Relaxed structures: SnGeSeTe

Hydrostatic pressure was applied to SnGeSeTe. The atoms and the lattice relaxed at each pressure.

SnGeSeTe (Pm), relaxed in LDA (SIESTA):
{"group": "Pm", "cell": {"a": 4.468, "b": 4.134, "c": 11.4, "beta": 90.51}, "sites": [["Ge", "1b", 0.1199, 0.5, 0.8745], ["Ge", "1b", 0.4012, 0.5, 0.3884], ["Se", "1a", 0.49, 0, 0.8608], ["Se", "1b", 0.0184, 0.5, 0.6544], ["Sn", "1a", 0.6015, 0, 0.616], ["Sn", "1a", 0.9134, 0, 0.092], ["Te", "1a", 0.9882, 0, 0.3649], ["Te", "1b", 0.4674, 0.5, 0.1489]]}

SnGeSeTe (Pm), at 0.5 GPa, relaxed in rev-vdW-DF2 (VASP):
{"group": "Pm", "cell": {"a": 4.557, "b": 4.159, "c": 11.546, "beta": 90.59}, "sites": [["Ge", "1b", 0.1217, 0.5, 0.8713], ["Ge", "1b", 0.4001, 0.5, 0.3851], ["Se", "1a", 0.4846, 0, 0.8596], ["Se", "1b", 0.014, 0.5, 0.6549], ["Sn", "1a", 0.6029, 0, 0.6199], ["Sn", "1a", 0.9142, 0, 0.097], ["Te", "1a", 0.9925, 0, 0.3636], ["Te", "1b", 0.4699, 0.5, 0.1486]]}

SnGeSeTe (Pm), at 0.5 GPa, relaxed in LDA (SIESTA):
{"group": "Pm", "cell": {"a": 4.438, "b": 4.124, "c": 11.364, "beta": 90.51}, "sites": [["Ge", "1b", 0.1181, 0.5, 0.8748], ["Ge", "1b", 0.4028, 0.5, 0.3893], ["Se", "1a", 0.4909, 0, 0.8612], ["Se", "1b", 0.0184, 0.5, 0.6542], ["Sn", "1a", 0.5983, 0, 0.6154], ["Sn", "1a", 0.9161, 0, 0.0908], ["Te", "1a", 0.9875, 0, 0.3651], ["Te", "1b", 0.4679, 0.5, 0.1492]]}

SnGeSeTe (Pm), at 1 GPa, relaxed in rev-vdW-DF2 (VASP):
{"group": "Pm", "cell": {"a": 4.518, "b": 4.149, "c": 11.495, "beta": 90.57}, "sites": [["Ge", "1b", 0.1198, 0.5, 0.8718], ["Ge", "1b", 0.4015, 0.5, 0.3863], ["Se", "1a", 0.486, 0, 0.8602], ["Se", "1b", 0.0148, 0.5, 0.6545], ["Sn", "1a", 0.5996, 0, 0.6189], ["Sn", "1a", 0.9173, 0, 0.0952], ["Te", "1a", 0.9909, 0, 0.364], ["Te", "1b", 0.4702, 0.5, 0.149]]}

SnGeSeTe (Pm), at 1 GPa, relaxed in LDA (SIESTA):
{"group": "Pm", "cell": {"a": 4.409, "b": 4.114, "c": 11.337, "beta": 90.5}, "sites": [["Ge", "1b", 0.1161, 0.5, 0.8749], ["Ge", "1b", 0.4047, 0.5, 0.39], ["Se", "1a", 0.492, 0, 0.8614], ["Se", "1b", 0.0183, 0.5, 0.6541], ["Sn", "1a", 0.5946, 0, 0.6148], ["Sn", "1a", 0.9191, 0, 0.0898], ["Te", "1a", 0.9867, 0, 0.3654], ["Te", "1b", 0.4685, 0.5, 0.1496]]}

SnGeSeTe (Pm), at 1.5 GPa, relaxed in rev-vdW-DF2 (VASP):
{"group": "Pm", "cell": {"a": 4.482, "b": 4.139, "c": 11.45, "beta": 90.55}, "sites": [["Ge", "1b", 0.1178, 0.5, 0.8721], ["Ge", "1b", 0.4031, 0.5, 0.3875], ["Se", "1a", 0.4869, 0, 0.8607], ["Se", "1b", 0.015, 0.5, 0.6542], ["Sn", "1a", 0.596, 0, 0.618], ["Sn", "1a", 0.9205, 0, 0.0938], ["Te", "1a", 0.9899, 0, 0.3643], ["Te", "1b", 0.4708, 0.5, 0.1495]]}

SnGeSeTe (Pm), at 1.5 GPa, relaxed in LDA (SIESTA):
{"group": "Pm", "cell": {"a": 4.376, "b": 4.102, "c": 11.319, "beta": 90.47}, "sites": [["Ge", "1b", 0.113, 0.5, 0.8746], ["Ge", "1b", 0.4064, 0.5, 0.3913], ["Se", "1a", 0.493, 0, 0.8615], ["Se", "1b", 0.0176, 0.5, 0.6535], ["Sn", "1a", 0.5892, 0, 0.6143], ["Sn", "1a", 0.9247, 0, 0.0891], ["Te", "1a", 0.9855, 0, 0.365], ["Te", "1b", 0.4706, 0.5, 0.1506]]}
